Relaxed structures: Na4MgAu

One point defect at a time was put into Na4MgAu: Au-on-Na antisite; Au vacancy. The perfect cell has 24 atoms. Its lattice was held, and the atoms relaxed.

A neutral Au-on-Na antisite in Na4MgAu (I422), 24-atom cell, relaxed in PBEsol (VASP):
24
Lattice="0 -7.8275 5.3962 -7.8275 0 5.3962 0 -7.8275 -5.3962" pbc="T T T"
Au -0.735 -7.715 -2.268
Na -1.387 -10.46 -1.188
Na -4.802 -8.884 -1.238
Na -2.735 -5.931 -0.769
Mg -0.134 -7.68 0.375
Mg -7.361 -7.798 0.603
Na -1.508 -13.153 1.243
Na -2.828 -8.913 1.349
Au -4.884 -6.857 1.349
Na -2.58 -1.334 1.349
Mg -3.943 -4.38 2.095
Na -0.738 -5.175 2.199
Mg -4.061 -11.607 2.323
Na -5.81 -9.006 3.467
Na -6.511 -5.605 3.544
Na -1.281 -10.354 3.886
Na -2.858 -6.939 3.936
Na -6.136 -13.057 4.551
Au -4.026 -11.006 4.966
Au -3.903 -4.135 4.961
Na -6.566 -3.175 5.895
Na -5.119 -6.622 6.745
Na -6.416 -10.234 6.851
Au -7.606 -7.838 8.529

A neutral Au vacancy in Na4MgAu (I422), 24-atom cell, relaxed in PBEsol (VASP):
{"group": "I422", "cell": {"a": 11.07, "c": 10.792}, "sites": [["Au", "2b", 0, 0, 0.5], ["Au", "4d", 0, 0.5, 0.25], ["Mg", "4c", 0, 0.5, 0], ["Mg", "4e", 0, 0, 0.2514], ["Na", "16k", 0.0892, 0.2496, 0.3748], ["Na", "16k", 0.0895, 0.2565, 0.8696]]}
